Relaxed structures: PbSnSe2

Films of PbSnSe2 with (11-20) faces were cut to different thicknesses. Each has the bulk's composition, and bare surfaces. Indices refer to the conventional cell of the ordered crystal (R-3m). On the cubic axes of the simpler crystal in which Sn and Pb aren't told apart, (11-20) is of the type {110}. The in-plane lattice was held at the bulk's, and all atoms relaxed.

The (11-20) surface of PbSnSe2 (R-3m), 4.3 Å film, relaxed in r2SCAN:
16
Lattice="14.3143 -0.0017 0 -1.2982 7.3552 0 0 0 15.1269" pbc="T T F"
Sn 12.421 0.879 6.525
Pb 8.522 2.721 6.509
Pb 4.494 4.633 6.509
Sn 0.595 6.474 6.525
Se 7.157 -0.001 6.849
Se 3.122 1.873 6.834
Se -0.649 3.678 6.83
Se 9.894 5.48 6.834
Se 0 0 8.297
Se 10.543 1.803 8.293
Se 6.508 3.677 8.278
Se 2.473 5.551 8.293
Pb 5.143 0.955 8.618
Sn 1.245 2.797 8.602
Sn 11.772 4.557 8.602
Pb 7.873 6.398 8.618

The (11-20) surface of PbSnSe2 (R-3m), 4.3 Å film, relaxed in PBEsol:
16
Lattice="14.141 -0.0006 0 -1.2819 7.2629 0 0 0 15.1269" pbc="T T F"
Sn 12.277 0.877 6.572
Pb 8.421 2.696 6.553
Pb 4.438 4.566 6.553
Sn 0.582 6.385 6.572
Se 7.07 0 6.798
Se 3.085 1.842 6.779
Se -0.641 3.631 6.759
Se 9.774 5.42 6.779
Se 10.415 1.789 8.348
Se 6.43 3.631 8.329
Se 2.444 5.473 8.348
Se 0 0 8.368
Pb 5.079 0.935 8.574
Sn 1.223 2.754 8.555
Sn 11.636 4.509 8.555
Pb 7.78 6.328 8.574

The (11-20) surface of PbSnSe2 (R-3m), 6.4 Å film, relaxed in r2SCAN:
24
Lattice="14.3143 -0.0017 0 -1.2982 7.3552 0 0 0 17.2538" pbc="T T F"
Sn 12.451 0.571 6.468
Sn 0.565 6.782 6.468
Se 7.157 -0.001 6.555
Se 2.859 1.919 6.675
Se -0.649 3.678 6.69
Se 10.158 5.434 6.675
Pb 8.525 2.419 6.852
Pb 4.491 4.934 6.852
Se 0 0 8.627
Pb 4.95 1.051 8.627
Se 10.885 1.673 8.627
Sn 1.024 2.819 8.627
Se 6.508 3.677 8.627
Sn 11.992 4.535 8.627
Se 2.131 5.68 8.627
Pb 8.066 6.303 8.627
Pb 8.525 2.419 10.401
Pb 4.491 4.934 10.401
Se 2.859 1.919 10.579
Se -0.649 3.678 10.564
Se 10.158 5.434 10.579
Se 7.157 -0.001 10.699
Sn 12.451 0.571 10.786
Sn 0.565 6.782 10.786

The (11-20) surface of PbSnSe2 (R-3m), 6.4 Å film, relaxed in PBEsol:
24
Lattice="14.141 -0.0006 0 -1.2819 7.2629 0 0 0 17.2538" pbc="T T F"
Sn 12.337 0.631 6.483
Sn 0.522 6.632 6.483
Se 7.07 0 6.588
Se 2.846 1.889 6.675
Se -0.641 3.631 6.685
Se 10.013 5.374 6.675
Pb 8.456 2.454 6.852
Pb 4.403 4.808 6.852
Se 0 0 8.627
Pb 4.949 0.998 8.627
Se 10.748 1.686 8.627
Sn 1.064 2.778 8.627
Se 6.43 3.631 8.627
Sn 11.795 4.484 8.627
Se 2.112 5.576 8.627
Pb 7.911 6.264 8.627
Pb 8.456 2.454 10.402
Pb 4.403 4.808 10.402
Se 2.846 1.889 10.578
Se -0.641 3.631 10.569
Se 10.013 5.374 10.578
Se 7.07 0 10.666
Sn 12.337 0.631 10.771
Sn 0.522 6.632 10.771

The (11-20) surface of PbSnSe2 (R-3m), 8.5 Å film, relaxed in r2SCAN:
32
Lattice="14.3143 -0.0017 0 -1.2982 7.3552 0 0 0 19.3808" pbc="T T F"
Sn 12.361 0.887 6.376
Pb 8.471 2.736 6.396
Pb 4.545 4.617 6.396
Sn 0.655 6.466 6.376
Se 7.157 -0.001 6.589
Se 3.126 1.848 6.588
Se -0.649 3.678 6.563
Se 9.89 5.506 6.588
Se 0 0 8.103
Se 10.488 1.849 8.191
Se 2.528 5.505 8.191
Sn 1.228 2.752 8.349
Se 6.508 3.677 8.265
Sn 11.788 4.601 8.349
Pb 5.145 0.911 8.434
Pb 7.871 6.442 8.434
Pb 8.52 2.765 10.947
Pb 4.496 4.589 10.947
Sn 12.437 0.923 11.032
Sn 0.579 6.43 11.032
Se 7.157 -0.001 11.116
Se 3.177 1.827 11.19
Se 9.839 5.526 11.19
Se -0.649 3.678 11.278
Se 0 0 12.818
Se 10.54 1.828 12.792
Se 6.508 3.677 12.791
Se 2.477 5.525 12.792
Pb 5.194 0.939 12.985
Sn 1.304 2.788 13.005
Sn 11.712 4.565 13.005
Pb 7.822 6.414 12.985

The (11-20) surface of PbSnSe2 (R-3m), 8.5 Å film, relaxed in PBEsol:
32
Lattice="14.141 -0.0006 0 -1.2819 7.2629 0 0 0 19.3808" pbc="T T F"
Se 7.07 0 6.54
Pb 8.391 2.72 6.546
Pb 4.468 4.542 6.546
Sn 12.244 0.901 6.592
Se 3.094 1.812 6.589
Se -0.641 3.631 6.625
Se 9.765 5.451 6.589
Sn 0.615 6.361 6.592
Se 0 0 8.392
Pb 5.109 0.895 8.427
Se 10.364 1.833 8.401
Sn 1.247 2.713 8.418
Se 6.43 3.631 8.412
Sn 11.612 4.549 8.418
Se 2.495 5.43 8.401
Pb 7.751 6.367 8.427
Se 7.07 0 10.969
Sn 12.253 0.918 10.963
Se 3.136 1.798 10.98
Pb 8.392 2.736 10.954
Se -0.641 3.631 10.989
Pb 4.468 4.527 10.954
Se 9.723 5.464 10.98
Sn 0.606 6.345 10.963
Se 0 0 12.756
Pb 5.109 0.911 12.835
Se 10.406 1.819 12.792
Sn 1.256 2.729 12.789
Se 6.43 3.631 12.84
Sn 11.603 4.533 12.789
Se 2.454 5.443 12.792
Pb 7.751 6.352 12.835

The (11-20) surface of PbSnSe2 (R-3m), 10.6 Å film, relaxed in r2SCAN:
40
Lattice="14.3143 -0.0017 0 -1.2982 7.3552 0 0 0 21.5077" pbc="T T F"
Se 7.157 -0.001 6.422
Pb 8.417 2.593 6.514
Pb 4.599 4.761 6.514
Sn 12.317 0.693 6.571
Se 3.052 1.806 6.567
Se 9.964 5.547 6.567
Sn 0.7 6.661 6.571
Se -0.649 3.678 6.654
Se 0 0 8.544
Pb 5.119 0.954 8.512
Se 10.444 1.828 8.453
Sn 1.157 2.816 8.484
Se 6.508 3.677 8.453
Sn 11.86 4.538 8.484
Se 2.573 5.526 8.453
Pb 7.897 6.399 8.512
Se 7.157 -0.001 10.754
Sn 12.386 0.814 10.754
Se 3.232 1.726 10.754
Pb 8.525 2.696 10.754
Se -0.649 3.678 10.754
Pb 4.491 4.658 10.754
Se 9.784 5.627 10.754
Sn 0.631 6.54 10.754
Se 0 0 12.964
Pb 5.119 0.954 12.996
Sn 1.157 2.816 13.024
Sn 11.86 4.538 13.024
Pb 7.897 6.399 12.996
Se 10.444 1.828 13.054
Se 6.508 3.677 13.055
Se 2.573 5.526 13.054
Sn 12.317 0.693 14.937
Se 3.052 1.806 14.941
Se -0.649 3.678 14.854
Se 9.964 5.547 14.941
Sn 0.7 6.661 14.937
Pb 8.417 2.593 14.993
Pb 4.599 4.761 14.993
Se 7.157 -0.001 15.086

The (11-20) surface of PbSnSe2 (R-3m), 10.6 Å film, relaxed in PBEsol:
40
Lattice="14.141 -0.0006 0 -1.2819 7.2629 0 0 0 21.5077" pbc="T T F"
Se 7.07 0 6.491
Se 3.026 1.801 6.634
Pb 8.382 2.674 6.587
Pb 4.477 4.588 6.587
Se 9.833 5.461 6.634
Sn 12.236 0.844 6.679
Se -0.641 3.631 6.728
Sn 0.623 6.419 6.679
Pb 5.103 0.902 8.516
Se 10.354 1.841 8.546
Se 6.43 3.631 8.511
Se 2.505 5.422 8.546
Pb 7.756 6.36 8.516
Se 0 0 8.612
Sn 1.217 2.722 8.577
Sn 11.642 4.54 8.577
Se 7.07 0 10.754
Sn 12.201 0.868 10.754
Se 3.165 1.757 10.754
Pb 8.371 2.716 10.754
Se -0.641 3.631 10.754
Pb 4.488 4.546 10.754
Se 9.694 5.505 10.754
Sn 0.658 6.395 10.754
Se 0 0 12.896
Sn 1.217 2.722 12.931
Sn 11.642 4.54 12.931
Pb 5.103 0.902 12.992
Se 10.354 1.841 12.962
Se 6.43 3.631 12.996
Se 2.505 5.422 12.962
Pb 7.756 6.36 12.992
Sn 12.236 0.844 14.828
Se -0.641 3.631 14.78
Sn 0.623 6.419 14.828
Se 3.026 1.801 14.874
Pb 8.382 2.674 14.92
Pb 4.477 4.588 14.92
Se 9.833 5.461 14.874
Se 7.07 0 15.016
